Relaxed structures: Ru2Si

Films of Ru2Si with (100) faces were cut to different thicknesses. Each has the bulk's composition, and bare surfaces. The in-plane lattice was held at the bulk's, and all atoms relaxed.

Ru2Si (C2/m), relaxed in PBEsol:
{"group": "C2/m", "cell": {"a": 10.084, "b": 2.821, "c": 5.62, "beta": 105.59}, "sites": [["Ru", "4i", 0.0282, 0, 0.2738], ["Ru", "4i", 0.191, 0.5, 0.6463], ["Si", "4i", 0.1451, 0.5, 0.0438]]}

The (100) surface of Ru2Si (C2/m), 4.9 Å film, relaxed in PBEsol:
6
Lattice="2.821 0 0 0 5.6208 0 0 0 17.3095" pbc="T T F"
Ru 0 1.418 6.632
Si 1.41 5.399 7.563
Ru 1.41 3.05 8.071
Ru 0 1.216 9.239
Si 0 4.487 9.747
Ru 1.41 2.847 10.678

The (100) surface of Ru2Si (C2/m), 4.9 Å film, relaxed in r2SCAN:
6
Lattice="2.8326 0 0 0 5.633 0 0 0 17.3095" pbc="T T F"
Ru 0 1.406 6.624
Si 1.416 5.418 7.578
Ru 1.416 3.061 8.066
Ru 0 1.214 9.243
Si 0 4.49 9.731
Ru 1.416 2.87 10.685

The (100) surface of Ru2Si (C2/m), 9.7 Å film, relaxed in PBEsol:
12
Lattice="2.821 0 0 0 5.6208 0 0 0 22.1673" pbc="T T F"
Ru 0 1.418 6.659
Si 1.41 5.369 7.504
Ru 1.41 3.057 8.105
Ru 0 1.164 9.229
Si 0 4.42 9.654
Ru 1.41 2.791 10.83
Ru 1.41 0.119 11.337
Si 0 4.111 12.514
Ru 0 1.746 12.938
Ru 1.41 5.474 14.062
Si 1.41 3.162 14.663
Ru 0 1.493 15.508

The (100) surface of Ru2Si (C2/m), 9.7 Å film, relaxed in r2SCAN:
12
Lattice="2.8326 0 0 0 5.633 0 0 0 22.1673" pbc="T T F"
Ru 0 1.415 6.642
Si 1.416 5.4 7.523
Ru 1.416 3.075 8.094
Ru 0 1.168 9.223
Si 0 4.433 9.652
Ru 1.416 2.81 10.827
Ru 1.416 0.107 11.341
Si 0 4.117 12.515
Ru 0 1.749 12.944
Ru 1.416 5.475 14.073
Si 1.416 3.151 14.644
Ru 0 1.502 15.525

The (100) surface of Ru2Si (C2/m), 14.6 Å film, relaxed in PBEsol:
18
Lattice="2.821 0 0 0 5.6208 0 0 0 27.025" pbc="T T F"
Ru 0 1.42 6.655
Si 1.41 5.374 7.51
Ru 1.41 3.058 8.104
Ru 0 1.165 9.23
Si 0 4.426 9.652
Ru 1.41 2.794 10.816
Ru 1.41 0.105 11.344
Si 0 4.125 12.493
Ru 0 1.761 12.937
Ru 1.41 5.415 14.088
Si 1.41 3.051 14.532
Ru 0 1.451 15.681
Ru 0 4.382 16.209
Si 1.41 2.75 17.373
Ru 1.41 0.39 17.795
Ru 0 4.118 18.921
Si 0 1.803 19.515
Ru 1.41 0.136 20.369

The (100) surface of Ru2Si (C2/m), 14.6 Å film, relaxed in r2SCAN:
18
Lattice="2.8326 0 0 0 5.633 0 0 0 27.025" pbc="T T F"
Ru 0 1.421 6.634
Si 1.416 5.407 7.524
Ru 1.416 3.081 8.088
Ru 0 1.174 9.22
Si 0 4.442 9.648
Ru 1.416 2.813 10.808
Ru 1.416 0.096 11.336
Si 0 4.136 12.494
Ru 0 1.771 12.94
Ru 1.416 5.421 14.085
Si 1.416 3.056 14.531
Ru 0 1.463 15.689
Ru 0 4.379 16.217
Si 1.416 2.75 17.377
Ru 1.416 0.385 17.805
Ru 0 4.112 18.937
Si 0 1.785 19.501
Ru 1.416 0.138 20.391

The (100) surface of Ru2Si (C2/m), 19.4 Å film, relaxed in PBEsol:
24
Lattice="2.821 0 0 0 5.6208 0 0 0 31.8827" pbc="T T F"
Ru 0 1.418 6.656
Si 1.41 5.371 7.506
Ru 1.41 3.057 8.109
Ru 0 1.163 9.231
Si 0 4.423 9.651
Ru 1.41 2.787 10.821
Ru 1.41 0.103 11.342
Si 0 4.123 12.488
Ru 0 1.76 12.939
Ru 1.41 5.415 14.088
Si 1.41 3.057 14.528
Ru 0 1.451 15.663
Ru 0 4.371 16.22
Si 1.41 2.764 17.354
Ru 1.41 0.406 17.794
Ru 0 4.061 18.944
Si 0 1.698 19.394
Ru 1.41 0.097 20.541
Ru 1.41 3.034 21.061
Si 0 1.399 22.232
Ru 0 4.658 22.652
Ru 1.41 2.764 23.774
Si 1.41 0.45 24.377
Ru 0 4.403 25.227

The (100) surface of Ru2Si (C2/m), 19.4 Å film, relaxed in r2SCAN:
24
Lattice="2.8326 0 0 0 5.633 0 0 0 31.8827" pbc="T T F"
Ru 0 1.427 6.629
Si 1.416 5.411 7.513
Ru 1.416 3.086 8.086
Ru 0 1.179 9.214
Si 0 4.447 9.64
Ru 1.416 2.814 10.807
Ru 1.416 0.1 11.33
Si 0 4.138 12.483
Ru 0 1.776 12.936
Ru 1.416 5.428 14.081
Si 1.416 3.068 14.525
Ru 0 1.465 15.665
Ru 0 4.369 16.218
Si 1.416 2.766 17.358
Ru 1.416 0.406 17.802
Ru 0 4.058 18.946
Si 0 1.696 19.4
Ru 1.416 0.101 20.553
Ru 1.416 3.021 21.076
Si 0 1.387 22.243
Ru 0 4.655 22.668
Ru 1.416 2.748 23.796
Si 1.416 0.423 24.37
Ru 0 4.407 25.254
